Computed properties of Ti6CSb2 (P-62m)

This crystal was built from Ti6SnSb2 (P-62m) by replacing Sn by C.

Structure relaxed by r2SCAN in our DFT code. Also run on that structure: the hybrid HSE06 (our DFT code). Relaxed separately: PBEsol (our DFT code) and the machine-learned potential SevenNet-l3i5.

Computing times, on virtual CPUs of a shared Intel Xeon server
Method | k-points | One run
r2SCAN (our DFT code) | 5×5×9 | 85 s on 1 CPU
PBEsol (our DFT code) | 5×5×9 | 52 s on 1 CPU
r2SCAN-L (VASP) | 5×5×9 | not given
r2SCAN+SOC (our DFT code) | 5×5×9 | 2.5 min on 4 CPUs
HSE06 (our DFT code) | 5×5×9 | 2.2 min on 6 CPUs
SevenNet-l3i5 | n/a | under 1 s on 1 CPU
One run is the wall time to compute the 9-atom cell from scratch, at fixed geometry with those k-points, plus any analysis of its bands, orbitals and charges, which differs between methods.

The formation energy's elemental references include diamond-cubic C. HSE06 tends to make a metal's bands too wide and its moments too large, so a GGA is often nearer to measurement. The density of states is a broadened average over interpolated bands, and can be 20% or more from the value at the Fermi level itself.

The crystal is hexagonal (P-62m). Its primitive cell in extended XYZ format, in Å:
9
Lattice="6.984 0 0 -3.492 6.0483 0 0 0 3.441" pbc="T T T"
Ti -2.205 3.819 0
Ti 4.41 0 0
Ti 1.287 2.229 0
Ti -0.777 1.346 1.721
Ti 1.554 0 1.721
Ti 2.715 4.703 1.721
C 0 0 0
Sb 3.492 2.016 1.721
Sb 0 4.032 1.721

Property | r2SCAN | HSE06 | PBEsol | SevenNet-l3i5
Formation energy (eV/atom) | −0.540 | n/a | −0.537 | −0.521
Volume per atom (Å³) | 16.15 | n/a | 15.73 | 16.32
Bulk modulus (GPa) | n/a | n/a | 144 | 140
Density of states at E_F (states/eV per atom) | 0.86 | 0.54 | 0.94 | n/a
Shear modulus (GPa) | n/a | n/a | 76 | 52
Debye temperature from elasticity (K) | n/a | n/a | 458 | 383
Highest phonon at Γ (cm⁻¹) | n/a | n/a | 494 | 439

It has no band gap in r2SCAN, and the states at the Fermi level are mainly Ti d. It has none in HSE06 either.

At 0 K, r2SCAN finds no imaginary vibration in a supercell of 144 atoms.